Monoclinic TaNbAs4 from first principles

The starting structure is that of NbAs2 (C2/m), with half of the Nb replaced by Ta in one ordered arrangement.

Method
VASP relaxed the cell in r2SCAN, with PBE PAW potentials (As, Nb_sv, Ta_pv), a 450 eV cutoff, Gaussian smearing of 0.02 eV. A copy was also relaxed with PBEsol (VASP) and the machine-learned potential MACE-MPA-0.

Computing times, on virtual CPUs of a shared AMD EPYC server
Method | k-points | One run
r2SCAN (VASP) | 8×8×4 | not given
r2SCAN (GPAW) | 8×8×4 | 2.7 min on 4 CPUs
PBEsol (VASP) | 8×8×4 | not given
r2SCAN+rVV10 (VASP) | 8×8×4 | not given
HSE06 (VASP) | 4×4×2 | not given
MACE-MPA-0 | n/a | under 1 s on 1 CPU
One run is the wall time to compute the 6-atom cell from scratch, at fixed geometry with those k-points, plus any analysis of its bands, orbitals and charges, which differs between methods.

Structure
The crystal is monoclinic, Cm (No. 8), with a = 9.369 Å, b = 3.419 Å, c = 7.819 Å, β = 119.6°. Its sites are As 2a (0.860, 0, 0.471), 2a (0.140, 0, 0.528), 2a (0.595, 0, 0.895), 2a (0.405, 0, 0.106); Nb 2a (0.843, 0, 0.804); Ta 2a (0.158, 0, 0.197).

Properties
Formation energy (eV/atom): r2SCAN gives −0.580, PBEsol gives −0.557, MACE-MPA-0 gives −0.513
Volume per atom (Å³): r2SCAN gives 18.14, PBEsol gives 17.71, MACE-MPA-0 gives 18.14
Bulk modulus (GPa): PBEsol gives 143, MACE-MPA-0 gives 144
Shear modulus (GPa): PBEsol gives 101, MACE-MPA-0 gives 80
Debye temperature from elasticity (K): PBEsol gives 423, MACE-MPA-0 gives 380
Highest TO phonon at Γ (cm⁻¹): PBEsol gives 290, MACE-MPA-0 gives 260

It has no band gap in r2SCAN.

Stability
At 0 K, PBEsol finds no imaginary vibration at the zone centre.